Relaxed structures: RuAl

One point defect at a time was put into RuAl: Al vacancy; Ru vacancy; H interstitial. The perfect cell has 32 atoms. Its lattice was held, and the atoms relaxed.

A neutral Al vacancy in RuAl (Pm-3m), 32-atom cell, relaxed in PBEsol (VASP):
{"group": "Fm-3m", "cell": {"a": 11.906}, "sites": [["Al", "4b", 0, 0, 0.5], ["Al", "8c", 0.25, 0.25, 0.25], ["Al", "24d", 0, 0.25, 0.25], ["Al", "24e", 0, 0, 0.2522], ["Ru", "32f", 0.1217, 0.1217, 0.1217], ["Ru", "32f", 0.1257, 0.1257, 0.3743]]}

A neutral Ru vacancy in RuAl (Pm-3m), 32-atom cell, relaxed in PBEsol (VASP):
{"group": "Fm-3m", "cell": {"a": 11.906}, "sites": [["Al", "32f", 0.1251, 0.1251, 0.1251], ["Al", "32f", 0.1251, 0.1251, 0.3749], ["Ru", "4a", 0, 0, 0], ["Ru", "8c", 0.25, 0.25, 0.25], ["Ru", "24d", 0, 0.25, 0.25], ["Ru", "24e", 0, 0, 0.2506]]}

A neutral H interstitial in RuAl (Pm-3m), 32-atom cell, relaxed in PBEsol (VASP):
{"group": "Fmm2", "cell": {"a": 11.906, "b": 11.906, "c": 11.906}, "sites": [["Al", "8c", 0, 0.1243, 0.3752], ["Al", "8c", 0, 0.1247, 0.6245], ["Al", "8c", 0, 0.1253, 0.1252], ["Al", "8c", 0, 0.1334, 0.8707], ["Al", "16e", 0.2486, 0.1252, 0.6257], ["Al", "16e", 0.2498, 0.1256, 0.3742], ["H", "4a", 0, 0, 0.9478], ["Ru", "8d", 0.124, 0, 0.7508], ["Ru", "8d", 0.125, 0, 0.2499], ["Ru", "8d", 0.1258, 0, 0.4998], ["Ru", "8d", 0.1296, 0, 0.001], ["Ru", "16e", 0.1251, 0.25, 0.5001], ["Ru", "16e", 0.1257, 0.2487, 0.2488]]}
